Computed properties of V4AlMo3 (Fmmm)

This crystal was derived from VMo (Cmmm) by replacing 25% of the Mo by W in an ordered pattern, then replacing W by Al.

How was it computed?
Our DFT code relaxed the cell in r2SCAN, with our DFT code's soft PAW datasets, plane waves to 500 eV, Gaussian smearing of 0.1 eV. A copy was also relaxed with the hybrid HSE06 (our DFT code), PBEsol (our DFT code) and the machine-learned potential SevenNet-0.

Computing times, on virtual CPUs of a shared AMD EPYC server
Method | k-points | One run
r2SCAN (our DFT code) | 9×9×9 | 68 s on 1 CPU
PBEsol (our DFT code) | 9×9×9 | 55 s on 1 CPU
OFR2 (VASP) | 9×9×9 | not given
r2SCAN+rVV10 (our DFT code) | 9×9×9 | 47 s on 1 CPU
HSE06 (our DFT code) | 7×7×7 | 41 s on 6 CPUs
HISS (our DFT code) | 7×7×7 | 46 s on 6 CPUs
SevenNet-0 | n/a | under 1 s on 1 CPU
One run is the wall time to compute the 8-atom cell from scratch, at fixed geometry with those k-points, plus any analysis of its bands, orbitals and charges, which differs between methods.

HSE06 tends to make a metal's bands too wide and its moments too large, so a GGA is often nearer to measurement. The density of states is a broadened average over interpolated bands, and can be 20% or more from the value at the Fermi level itself.

Where are the atoms?
The crystal is orthorhombic (Fmmm). Its primitive cell in extended XYZ format, in Å:
8
Lattice="-3.0663 0 -4.2786 3.0663 0 -4.2786 -3.0663 -4.3666 0" pbc="T T T"
V 0 0 0
V -1.533 -2.183 0
V 0 0 -4.279
V -1.533 -2.183 -4.279
Al -1.533 0 -2.139
Mo -3.066 -2.183 -2.139
Mo 1.533 0 -2.139
Mo 0 -2.183 -2.139

What does the calculation predict?
Property | r2SCAN | HSE06 | PBEsol | SevenNet-0
Formation energy (eV/atom) | −0.122 | −0.147 | −0.091 | −0.045
Volume per atom (Å³) | 14.32 | 14.12 | 14.04 | 14.74
Bulk modulus (GPa) | n/a | 227 | 219 | 194
Density of states at E_F (states/eV per atom) | 0.69 | 0.47 | 0.76 | n/a
Shear modulus (GPa) | n/a | 89 | 82 | 24
Debye temperature from elasticity (K) | n/a | 472 | 453 | 252
Highest phonon at Γ (cm⁻¹) | 410 | 421 | 408 | 281

It has no band gap in r2SCAN, and the states at the Fermi level are mainly V d and Mo d. It has none in HSE06 or HISS either.

What is known of its stability?
At 0 K, r2SCAN finds no imaginary vibration at the zone centre, though SevenNet-0 finds it unstable, with imaginary vibration in a supercell of 64 atoms (down to 39i cm⁻¹).